Relaxed structures: SrCa4MgO6

In SrCa4MgO6, every O atom was replaced by S or Se. Each began in the structure of SrCa4MgO6, and the atoms and the lattice relaxed within its symmetry.

SrCa4MgS6 (C2/m), relaxed in PBEsol (VASP):
{"group": "C2/m", "cell": {"a": 6.88, "b": 11.98, "c": 6.871, "beta": 109.08}, "sites": [["Ca", "4g", 0, 0.3324, 0], ["Ca", "4h", 0, 0.1657, 0.5], ["Mg", "2d", 0, 0.5, 0.5], ["S", "4i", 0.2339, 0.5, 0.2638], ["S", "8j", 0.2381, 0.3339, 0.7404], ["Sr", "2a", 0, 0, 0]]}

SrCa4MgS6 (C2/m), relaxed in r2SCAN (VASP):
{"group": "C2/m", "cell": {"a": 6.951, "b": 12.106, "c": 6.941, "beta": 109.02}, "sites": [["Ca", "4g", 0, 0.3326, 0], ["Ca", "4h", 0, 0.166, 0.5], ["Mg", "2d", 0, 0.5, 0.5], ["S", "4i", 0.2333, 0.5, 0.265], ["S", "8j", 0.2381, 0.3342, 0.7405], ["Sr", "2a", 0, 0, 0]]}

SrCa4MgSe6 (C2/m), relaxed in PBEsol (VASP):
{"group": "C2/m", "cell": {"a": 7.173, "b": 12.488, "c": 7.167, "beta": 109.13}, "sites": [["Ca", "4g", 0, 0.3316, 0], ["Ca", "4h", 0, 0.1652, 0.5], ["Mg", "2d", 0, 0.5, 0.5], ["Se", "4i", 0.2342, 0.5, 0.2626], ["Se", "8j", 0.2381, 0.334, 0.7401], ["Sr", "2a", 0, 0, 0]]}

SrCa4MgSe6 (C2/m), relaxed in r2SCAN (VASP):
{"group": "C2/m", "cell": {"a": 7.246, "b": 12.618, "c": 7.239, "beta": 109.06}, "sites": [["Ca", "4g", 0, 0.3321, 0], ["Ca", "4h", 0, 0.1656, 0.5], ["Mg", "2d", 0, 0.5, 0.5], ["Se", "4i", 0.2338, 0.5, 0.264], ["Se", "8j", 0.2383, 0.3342, 0.7405], ["Sr", "2a", 0, 0, 0]]}
